Relaxed structures: ScInGa2N4

In ScInGa2N4, every In atom was replaced by Al or Y. Each began in the structure of ScInGa2N4, and the atoms and the lattice relaxed within its symmetry.

ScInGa2N4 (R3m), unstable to distortion according to a learned potential, relaxed in PBE (Quantum ESPRESSO):
{"group": "R3m", "cell": {"a": 3.155, "c": 30.599}, "sites": [["Ga", "3a", 0, 0, 0.2528], ["Ga", "3a", 0, 0, 0.9992], ["In", "3a", 0, 0, 0.5008], ["N", "3a", 0, 0, 0.1217], ["N", "3a", 0, 0, 0.3717], ["N", "3a", 0, 0, 0.6262], ["N", "3a", 0, 0, 0.8808], ["Sc", "3a", 0, 0, 0.7468]]}

ScAlGa2N4 (R3m), relaxed in PBE (Quantum ESPRESSO):
{"group": "R3m", "cell": {"a": 3.041, "c": 29.555}, "sites": [["Al", "3a", 0, 0, 0.4987], ["Ga", "3a", 0, 0, 0.0007], ["Ga", "3a", 0, 0, 0.7509], ["N", "3a", 0, 0, 0.1269], ["N", "3a", 0, 0, 0.3762], ["N", "3a", 0, 0, 0.6269], ["N", "3a", 0, 0, 0.8708], ["Sc", "3a", 0, 0, 0.249]]}

ScYGa2N4 (R3m), unstable to distortion according to a learned potential, relaxed in PBE (Quantum ESPRESSO) (doubtful):
{"group": "R3m", "cell": {"a": 3.207, "c": 30.805}, "sites": [["Ga", "3a", 0, 0, 0.0012], ["Ga", "3a", 0, 0, 0.747], ["N", "3a", 0, 0, 0.1178], ["N", "3a", 0, 0, 0.3733], ["N", "3a", 0, 0, 0.6286], ["N", "3a", 0, 0, 0.8787], ["Sc", "3a", 0, 0, 0.255], ["Y", "3a", 0, 0, 0.4982]]}

ScYGa2N4 (R3m), held on the lattice of ScInGa2N4, relaxed in PBE (Quantum ESPRESSO):
{"group": "R3m", "cell": {"a": 3.156, "c": 30.604}, "sites": [["Ga", "3a", 0, 0, 0.0012], ["Ga", "3a", 0, 0, 0.7468], ["N", "3a", 0, 0, 0.1175], ["N", "3a", 0, 0, 0.3734], ["N", "3a", 0, 0, 0.629], ["N", "3a", 0, 0, 0.8789], ["Sc", "3a", 0, 0, 0.255], ["Y", "3a", 0, 0, 0.4981]]}
